Relaxed structures: V7Rh

In V7Rh, one V atom in 28 (next to 1 Rh and 13 V) was replaced by Cr, Zr or Mo. All runs used one cell of 32 atoms, in which the atoms and the lattice relaxed.

V7Rh (I4/mmm), relaxed in r2SCAN+rVV10:
{"group": "I4/mmm", "cell": {"a": 4.195, "c": 11.881}, "sites": [["Rh", "2b", 0, 0, 0.5], ["V", "2a", 0, 0, 0], ["V", "4e", 0, 0, 0.2453], ["V", "8g", 0, 0.5, 0.1268]]}

Cr substituting for V (next to 1 Rh and 13 V) in V7Rh (I4/mmm), 1 in 28, relaxed in r2SCAN:
{"group": "I4mm", "cell": {"a": 5.94, "c": 23.764}, "sites": [["Cr", "2a", 0, 0, 0.8733], ["Rh", "2a", 0, 0, 0.4996], ["Rh", "2a", 0, 0, 0], ["Rh", "4b", 0, 0.5, 0.2503], ["V", "2a", 0, 0, 0.1276], ["V", "2a", 0, 0, 0.2501], ["V", "2a", 0, 0, 0.3725], ["V", "2a", 0, 0, 0.6274], ["V", "2a", 0, 0, 0.7501], ["V", "4b", 0, 0.5, 0.1226], ["V", "4b", 0, 0.5, 0.3771], ["V", "4b", 0, 0.5, 0.4996], ["V", "8c", 0.2475, 0.2475, 0.8142], ["V", "8c", 0.2482, 0.2482, 0.9358], ["V", "8c", 0.2497, 0.2497, 0.5632], ["V", "8c", 0.25, 0.25, 0.6869]]}

Cr substituting for V (next to 1 Rh and 13 V) in V7Rh (I4/mmm), 1 in 28, relaxed in PBEsol:
{"group": "I4mm", "cell": {"a": 5.9, "c": 23.603}, "sites": [["Cr", "2a", 0, 0, 0.8734], ["Rh", "2a", 0, 0, 0.4996], ["Rh", "2a", 0, 0, 0.9999], ["Rh", "4b", 0, 0.5, 0.2502], ["V", "2a", 0, 0, 0.1272], ["V", "2a", 0, 0, 0.2501], ["V", "2a", 0, 0, 0.3727], ["V", "2a", 0, 0, 0.6272], ["V", "2a", 0, 0, 0.7502], ["V", "4b", 0, 0.5, 0.1228], ["V", "4b", 0, 0.5, 0.3769], ["V", "4b", 0, 0.5, 0.4997], ["V", "8c", 0.2478, 0.2478, 0.8142], ["V", "8c", 0.2485, 0.2485, 0.9358], ["V", "8c", 0.2497, 0.2497, 0.5634], ["V", "8c", 0.25, 0.25, 0.1867]]}

Cr substituting for V (next to 1 Rh and 13 V) in V7Rh (I4/mmm), 1 in 28, relaxed in r2SCAN+rVV10:
{"group": "I4mm", "cell": {"a": 5.925, "c": 23.707}, "sites": [["Cr", "2a", 0, 0, 0.8734], ["Rh", "2a", 0, 0, 0.4996], ["Rh", "2a", 0, 0, 0], ["Rh", "4b", 0, 0.5, 0.2503], ["V", "2a", 0, 0, 0.1275], ["V", "2a", 0, 0, 0.2501], ["V", "2a", 0, 0, 0.3725], ["V", "2a", 0, 0, 0.6273], ["V", "2a", 0, 0, 0.7501], ["V", "4b", 0, 0.5, 0.1226], ["V", "4b", 0, 0.5, 0.3771], ["V", "4b", 0, 0.5, 0.4996], ["V", "8c", 0.2475, 0.2475, 0.8141], ["V", "8c", 0.2482, 0.2482, 0.9359], ["V", "8c", 0.2497, 0.2497, 0.5632], ["V", "8c", 0.25, 0.25, 0.1869]]}

Zr substituting for V (next to 1 Rh and 13 V) in V7Rh (I4/mmm), 1 in 28, relaxed in r2SCAN:
{"group": "I4mm", "cell": {"a": 5.981, "c": 24.022}, "sites": [["Rh", "2a", 0, 0, 0.0017], ["Rh", "2a", 0, 0, 0.5013], ["Rh", "4b", 0, 0.5, 0.2489], ["V", "2a", 0, 0, 0.1273], ["V", "2a", 0, 0, 0.2493], ["V", "2a", 0, 0, 0.373], ["V", "2a", 0, 0, 0.6269], ["V", "2a", 0, 0, 0.7475], ["V", "4b", 0, 0.5, 0.0011], ["V", "4b", 0, 0.5, 0.1227], ["V", "4b", 0, 0.5, 0.3779], ["V", "8c", 0.2423, 0.2423, 0.311], ["V", "8c", 0.245, 0.245, 0.439], ["V", "8c", 0.2494, 0.2494, 0.0642], ["V", "8c", 0.2498, 0.2498, 0.6857], ["Zr", "2a", 0, 0, 0.8723]]}

Zr substituting for V (next to 1 Rh and 13 V) in V7Rh (I4/mmm), 1 in 28, relaxed in PBEsol:
{"group": "I4mm", "cell": {"a": 5.941, "c": 23.824}, "sites": [["Rh", "2a", 0, 0, 0.0017], ["Rh", "2a", 0, 0, 0.5013], ["Rh", "4b", 0, 0.5, 0.249], ["V", "2a", 0, 0, 0.1272], ["V", "2a", 0, 0, 0.2493], ["V", "2a", 0, 0, 0.3731], ["V", "2a", 0, 0, 0.6266], ["V", "2a", 0, 0, 0.7476], ["V", "4b", 0, 0.5, 0.001], ["V", "4b", 0, 0.5, 0.1229], ["V", "4b", 0, 0.5, 0.3776], ["V", "8c", 0.2427, 0.2427, 0.3113], ["V", "8c", 0.2452, 0.2452, 0.4386], ["V", "8c", 0.2495, 0.2495, 0.0644], ["V", "8c", 0.2498, 0.2498, 0.6856], ["Zr", "2a", 0, 0, 0.8725]]}

Zr substituting for V (next to 1 Rh and 13 V) in V7Rh (I4/mmm), 1 in 28, relaxed in r2SCAN+rVV10:
{"group": "I4mm", "cell": {"a": 5.966, "c": 23.959}, "sites": [["Rh", "2a", 0, 0, 0.0017], ["Rh", "2a", 0, 0, 0.5013], ["Rh", "4b", 0, 0.5, 0.2489], ["V", "2a", 0, 0, 0.1273], ["V", "2a", 0, 0, 0.2493], ["V", "2a", 0, 0, 0.373], ["V", "2a", 0, 0, 0.6268], ["V", "2a", 0, 0, 0.7476], ["V", "4b", 0, 0.5, 0.0011], ["V", "4b", 0, 0.5, 0.1228], ["V", "4b", 0, 0.5, 0.3778], ["V", "8c", 0.2424, 0.2424, 0.311], ["V", "8c", 0.245, 0.245, 0.439], ["V", "8c", 0.2494, 0.2494, 0.0642], ["V", "8c", 0.2499, 0.2499, 0.6857], ["Zr", "2a", 0, 0, 0.8723]]}

Mo substituting for V (next to 1 Rh and 13 V) in V7Rh (I4/mmm), 1 in 28, relaxed in r2SCAN:
{"group": "I4mm", "cell": {"a": 5.962, "c": 23.852}, "sites": [["Mo", "2a", 0, 0, 0.8734], ["Rh", "2a", 0, 0, 0.0011], ["Rh", "2a", 0, 0, 0.5004], ["Rh", "4b", 0, 0.5, 0.2497], ["V", "2a", 0, 0, 0.1276], ["V", "2a", 0, 0, 0.2497], ["V", "2a", 0, 0, 0.3726], ["V", "2a", 0, 0, 0.6271], ["V", "2a", 0, 0, 0.7486], ["V", "4b", 0, 0.5, 0.0001], ["V", "4b", 0, 0.5, 0.1227], ["V", "4b", 0, 0.5, 0.3774], ["V", "8c", 0.2488, 0.2488, 0.313], ["V", "8c", 0.2489, 0.2489, 0.4369], ["V", "8c", 0.2499, 0.2499, 0.6865], ["V", "8c", 0.25, 0.25, 0.0636]]}

Mo substituting for V (next to 1 Rh and 13 V) in V7Rh (I4/mmm), 1 in 28, relaxed in PBEsol:
{"group": "I4mm", "cell": {"a": 5.922, "c": 23.686}, "sites": [["Mo", "2a", 0, 0, 0.8735], ["Rh", "2a", 0, 0, 0.001], ["Rh", "2a", 0, 0, 0.5005], ["Rh", "4b", 0, 0.5, 0.2497], ["V", "2a", 0, 0, 0.1273], ["V", "2a", 0, 0, 0.2497], ["V", "2a", 0, 0, 0.3728], ["V", "2a", 0, 0, 0.6269], ["V", "2a", 0, 0, 0.7488], ["V", "4b", 0, 0.5, 0.0001], ["V", "4b", 0, 0.5, 0.1229], ["V", "4b", 0, 0.5, 0.3771], ["V", "8c", 0.2487, 0.2487, 0.3131], ["V", "8c", 0.2488, 0.2488, 0.4368], ["V", "8c", 0.2499, 0.2499, 0.6863], ["V", "8c", 0.25, 0.25, 0.5638]]}

Mo substituting for V (next to 1 Rh and 13 V) in V7Rh (I4/mmm), 1 in 28, relaxed in r2SCAN+rVV10:
{"group": "I4mm", "cell": {"a": 5.947, "c": 23.794}, "sites": [["Mo", "2a", 0, 0, 0.8735], ["Rh", "2a", 0, 0, 0.001], ["Rh", "2a", 0, 0, 0.5004], ["Rh", "4b", 0, 0.5, 0.2497], ["V", "2a", 0, 0, 0.1275], ["V", "2a", 0, 0, 0.2497], ["V", "2a", 0, 0, 0.3727], ["V", "2a", 0, 0, 0.627], ["V", "2a", 0, 0, 0.7486], ["V", "4b", 0, 0.5, 0.0001], ["V", "4b", 0, 0.5, 0.1227], ["V", "4b", 0, 0.5, 0.3773], ["V", "8c", 0.2488, 0.2488, 0.313], ["V", "8c", 0.2489, 0.2489, 0.437], ["V", "8c", 0.2499, 0.2499, 0.6865], ["V", "8c", 0.25, 0.25, 0.0636]]}
